TaV2Ga (P4/mmm)

The starting structure is a calculated one from the Alexandria database (agm001136577).

How was it computed?
The geometry is from r2SCAN (our DFT code, 500 eV cutoff) under symmetry constraints. Single-point runs followed with all-electron PBEsol+SOC (Elk). Values from PBEsol (our DFT code) and the machine-learned potential PET-OMAD-S follow a separate relaxation.

Computing times, on virtual CPUs of a shared AMD EPYC server
Method | k-points | One run
r2SCAN (our DFT code) | 12×12×7 | 31 s on 1 CPU
r2SCAN (VASP) | 12×12×7 | not given
PBEsol (our DFT code) | 12×12×7 | 25 s on 1 CPU
PBEsol+SOC (Elk) | 12×12×7 | not given
OFR2 (VASP) | 12×12×7 | not given
r2SCAN+SOC (our DFT code) | 12×12×7 | 77 s on 1 CPU
HSE06 (our DFT code) | 11×11×7 | 50 s on 4 CPUs
PET-OMAD-S | n/a | under 1 s on 1 CPU
PBEsol+DMFT (w2dynamics) | 12×12×6 | not given
One run is the wall time to compute the 4-atom cell from scratch, at fixed geometry with those k-points, plus any analysis of its bands, orbitals and charges, which differs between methods. DMFT's k-points and times are for primitive cells, which can have fewer atoms, and one run covers its bands and all the iterations of its loop.

The density of states is a broadened average over interpolated bands, and can be 20% or more from the value at the Fermi level itself. The k-mesh alone can make changes of about 3% in the density of states, so its trend here is hardly resolved.

Where are the atoms?
The crystal is tetragonal (P4/mmm). Its primitive cell in extended XYZ format, in Å:
4
Lattice="3.2036 0 0 0 3.2036 0 0 0 5.7465" pbc="T T T"
V 1.602 1.602 1.49
V 1.602 1.602 4.256
Ga 0 0 2.873
Ta 0 0 0

What does the calculation predict?
Property | r2SCAN | PBEsol | PBEsol+SOC | PET-OMAD-S
Formation energy (eV/atom) | −0.180 | −0.175 | n/a | −0.151
Bulk modulus (GPa) | n/a | 186 | n/a | 163
Density of states within 0.4 eV of E_F (states/eV per atom) | 0.79 | 0.83 | 0.86 | n/a
Shear modulus (GPa) | n/a | 88 | n/a | 65

The hybrid HSE06 in our DFT code disagrees on the density of states within 0.4 eV of E_F, giving 0.57 states/eV per atom.

What is known of its stability?
At 0 K, PBEsol finds no imaginary vibration at the zone centre.